Computed properties of RbKZnGe (Amm2)

The starting structure is a calculated one from the Open Quantum Materials Database.

How was it computed?
We optimised the atoms and lattice with plane-wave PBEsol in VASP, keeping the symmetry. We then ran G0W0@r2SCAN (VASP) on the result. For comparison we relaxed it with the machine-learned potential SevenNet-0+D3(BJ).

Computing times, on virtual CPUs of a shared Intel Xeon server
Method | k-points | One run
PBEsol (VASP) | 4×4×4 | not given
r2SCAN (GPAW) | 4×4×4 | 4.9 min on 8 CPUs
r2SCAN0 (VASP) | 3×3×3 | not given
HSE06 (VASP) | 3×3×3 | not given
G0W0@r2SCAN (VASP) | 2×2×2 | not given
evGW0@r2SCAN (VASP) | 2×2×2 | not given
SevenNet-0+D3(BJ) | n/a | under 1 s on 1 CPU
One run is the wall time to compute the 8-atom cell from scratch, at fixed geometry with those k-points, plus any analysis of its bands, orbitals and charges, which differs between methods. Semilocal runs correct the energies, forces and stresses of r2SCAN0 (VASP) and HSE06 (VASP) for a coarse k-mesh, and a single run's time leaves them out.

The G0W0@r2SCAN gap is rough, as its basis and k-mesh aren't fully converged.

Where are the atoms?
The crystal is orthorhombic (Amm2). Its primitive cell in extended XYZ format, in Å:
8
Lattice="6.1582 0 0 0 5.3088 3.9115 0 -5.3088 3.9115" pbc="T T T"
K 3.079 1.787 2.302
K 3.079 -1.787 2.302
Zn 1.533 0 5.032
Zn 4.625 0 5.032
Ge 0 0 3.178
Ge 3.079 0 6.876
Rb 0 -3.515 3.921
Rb 0 3.515 3.921

What does the calculation predict?
Property | Method and value
Band gap (eV) | PBEsol gives 0.34, G0W0@r2SCAN gives 1.04
Formation energy (eV/atom) | PBEsol gives −0.101, SevenNet-0+D3(BJ) gives −0.113
Volume per atom (Å³) | PBEsol gives 31.97, SevenNet-0+D3(BJ) gives 31.46
Bulk modulus (GPa) | PBEsol gives 17, SevenNet-0+D3(BJ) gives 14

In PBEsol the gap is indirect; the valence edge is mainly Ge p. The self-consistent evGW0@r2SCAN in the program VASP gives a band gap of 1.13 eV. VdW-DF2 in the program VASP disagrees on the volume per atom, giving 36.00 Å³. r2SCAN0 typically makes a semiconductor's gap 0.7 eV too wide. The hybrid r2SCAN0 in the program VASP disagrees on the band gap, giving 1.46 eV.

What is known of its stability?
At 0 K, PBEsol finds no imaginary vibration at the zone centre.